Relaxed structures: Mo3Ga

In Mo3Ga, one Ga atom in 8 was replaced by Li or Al. All runs used one cell of 32 atoms, in which the atoms and the lattice relaxed.

Li substituting for Ga in Mo3Ga (Pm-3n), 1 in 8, relaxed in r2SCAN (VASP):
{"group": "Im-3", "cell": {"a": 9.879}, "sites": [["Ga", "6b", 0, 0, 0.5], ["Ga", "8c", 0.25, 0.25, 0.25], ["Li", "2a", 0, 0, 0], ["Mo", "24g", 0, 0.1242, 0.2484], ["Mo", "24g", 0, 0.3747, 0.2497]]}

Li substituting for Ga in Mo3Ga (Pm-3n), 1 in 8, relaxed in PBE (GPAW):
{"group": "Im-3", "cell": {"a": 9.916}, "sites": [["Ga", "6b", 0, 0, 0.5], ["Ga", "8c", 0.25, 0.25, 0.25], ["Li", "2a", 0, 0, 0], ["Mo", "24g", 0, 0.1241, 0.2482], ["Mo", "24g", 0, 0.3747, 0.2496]]}

Al substituting for Ga in Mo3Ga (Pm-3n), 1 in 8, relaxed in r2SCAN (VASP):
{"group": "Im-3", "cell": {"a": 9.894}, "sites": [["Al", "2a", 0, 0, 0], ["Ga", "6b", 0, 0, 0.5], ["Ga", "8c", 0.25, 0.25, 0.25], ["Mo", "24g", 0, 0.1248, 0.2499], ["Mo", "24g", 0, 0.3749, 0.2496]]}

Al substituting for Ga in Mo3Ga (Pm-3n), 1 in 8, relaxed in PBE (GPAW):
{"group": "Im-3", "cell": {"a": 9.93}, "sites": [["Al", "2a", 0, 0, 0], ["Ga", "6b", 0, 0, 0.5], ["Ga", "8c", 0.25, 0.25, 0.25], ["Mo", "24g", 0, 0.1248, 0.2498], ["Mo", "24g", 0, 0.3749, 0.2497]]}
